Relaxed structures: CoPt3

The amount of Ti in CoPt3 was varied, by putting it in place of one Co atom in cells of 36 and 16 atoms. In each cell the atoms and the lattice relaxed.

CoPt3 (Pm-3m), spin-polarized, relaxed in TM (VASP):
{"group": "Pm-3m", "cell": {"a": 3.845}, "sites": [["Co", "1a", 0, 0, 0], ["Pt", "3c", 0, 0.5, 0.5]]}

CoPt3 (Pm-3m), spin-polarized, relaxed in HISS (our DFT code):
{"group": "Pm-3m", "cell": {"a": 3.88}, "sites": [["Co", "1a", 0, 0, 0], ["Pt", "3c", 0, 0.5, 0.5]]}

Ti substituting for Co in CoPt3 (Pm-3m), 11.1% Ti, spin-polarized, relaxed in PBEsol (our DFT code):
{"group": "R-3", "cell": {"a": 9.407, "c": 19.936}, "sites": [["Co", "6c", 0, 0, 0.3333], ["Co", "18f", 0.0005, 0.3326, 0.5564], ["Pt", "9e", 0, 0.5, 0], ["Pt", "18f", 0.0003, 0.5003, 0.3332], ["Pt", "18f", 0.0004, 0.8337, 0.2223], ["Pt", "18f", 0.0006, 0.8332, 0.8886], ["Pt", "18f", 0.0007, 0.1669, 0.4445], ["Ti", "3a", 0, 0, 0]]}

Ti substituting for Co in CoPt3 (Pm-3m), 11.1% Ti, spin-polarized, relaxed in HSE06 (our DFT code):
{"group": "R-3", "cell": {"a": 9.52, "c": 20.174}, "sites": [["Co", "6c", 0, 0, 0.3332], ["Co", "18f", 0.0003, 0.6677, 0.4441], ["Pt", "9e", 0, 0.5, 0], ["Pt", "18f", 0.0002, 0.1662, 0.1107], ["Pt", "18f", 0.0004, 0.8336, 0.5557], ["Pt", "18f", 0.0005, 0.167, 0.7779], ["Pt", "18f", 0.0009, 0.5002, 0.6665], ["Ti", "3a", 0, 0, 0]]}

Ti substituting for Co in CoPt3 (Pm-3m), 11.1% Ti, spin-polarized, relaxed in HISS (our DFT code) (doubtful):
{"group": "R-3", "cell": {"a": 9.52, "c": 20.174}, "sites": [["Co", "6c", 0, 0, 0.3332], ["Co", "18f", 0.0004, 0.6678, 0.4442], ["Pt", "9e", 0, 0.5, 0], ["Pt", "18f", 0.0001, 0.1661, 0.1107], ["Pt", "18f", 0.0004, 0.8336, 0.5557], ["Pt", "18f", 0.0007, 0.1672, 0.778], ["Pt", "18f", 0.0011, 0.5003, 0.6665], ["Ti", "3a", 0, 0, 0]]}

Ti substituting for Co in CoPt3 (Pm-3m), 25% Ti, spin-polarized, relaxed in PBEsol (our DFT code):
{"group": "Im-3m", "cell": {"a": 7.7}, "sites": [["Co", "6b", 0, 0, 0.5], ["Pt", "24h", 0, 0.2505, 0.2505], ["Ti", "2a", 0, 0, 0]]}

Ti substituting for Co in CoPt3 (Pm-3m), 25% Ti, spin-polarized, relaxed in TM (VASP):
{"group": "Im-3m", "cell": {"a": 7.722}, "sites": [["Co", "6b", 0, 0, 0.5], ["Pt", "24h", 0, 0.2504, 0.2504], ["Ti", "2a", 0, 0, 0]]}

Ti substituting for Co in CoPt3 (Pm-3m), 25% Ti, spin-polarized, relaxed in HSE06 (our DFT code):
{"group": "Im-3m", "cell": {"a": 7.776}, "sites": [["Co", "6b", 0, 0, 0.5], ["Pt", "24h", 0, 0.2496, 0.2496], ["Ti", "2a", 0, 0, 0]]}

Ti substituting for Co in CoPt3 (Pm-3m), 25% Ti, spin-polarized, relaxed in HISS (our DFT code) (doubtful):
{"group": "Im-3m", "cell": {"a": 7.767}, "sites": [["Co", "6b", 0, 0, 0.5], ["Pt", "24h", 0, 0.2495, 0.2495], ["Ti", "2a", 0, 0, 0]]}
